Relaxed structures: CoAl

In CoAl, every Al atom was replaced by B or Ga. Each began in the structure of CoAl, and the atoms and the lattice relaxed within its symmetry.

CoB (Pm-3m), unstable to distortion according to a learned potential, relaxed in PBEsol (Quantum ESPRESSO):
{"group": "Pm-3m", "cell": {"a": 2.455}, "sites": [["B", "1a", 0, 0, 0], ["Co", "1b", 0.5, 0.5, 0.5]]}

CoB (Pm-3m), unstable to distortion according to a learned potential, relaxed in PBE (VASP):
{"group": "Pm-3m", "cell": {"a": 2.479}, "sites": [["B", "1a", 0, 0, 0], ["Co", "1b", 0.5, 0.5, 0.5]]}

CoB (Pm-3m), unstable to distortion according to a learned potential, relaxed in LAK (VASP):
{"group": "Pm-3m", "cell": {"a": 2.48}, "sites": [["B", "1a", 0, 0, 0], ["Co", "1b", 0.5, 0.5, 0.5]]}

CoGa (Pm-3m), relaxed in LAK (VASP):
{"group": "Pm-3m", "cell": {"a": 2.885}, "sites": [["Co", "1b", 0.5, 0.5, 0.5], ["Ga", "1a", 0, 0, 0]]}

CoGa (Pm-3m), held on the lattice of CoAl, spin-polarized, relaxed in PBEsol (Quantum ESPRESSO):
{"group": "Pm-3m", "cell": {"a": 2.82}, "sites": [["Co", "1b", 0.5, 0.5, 0.5], ["Ga", "1a", 0, 0, 0]]}

CoGa (Pm-3m), held on the lattice of CoAl, spin-polarized, relaxed in LAK (VASP):
{"group": "Pm-3m", "cell": {"a": 2.847}, "sites": [["Co", "1b", 0.5, 0.5, 0.5], ["Ga", "1a", 0, 0, 0]]}
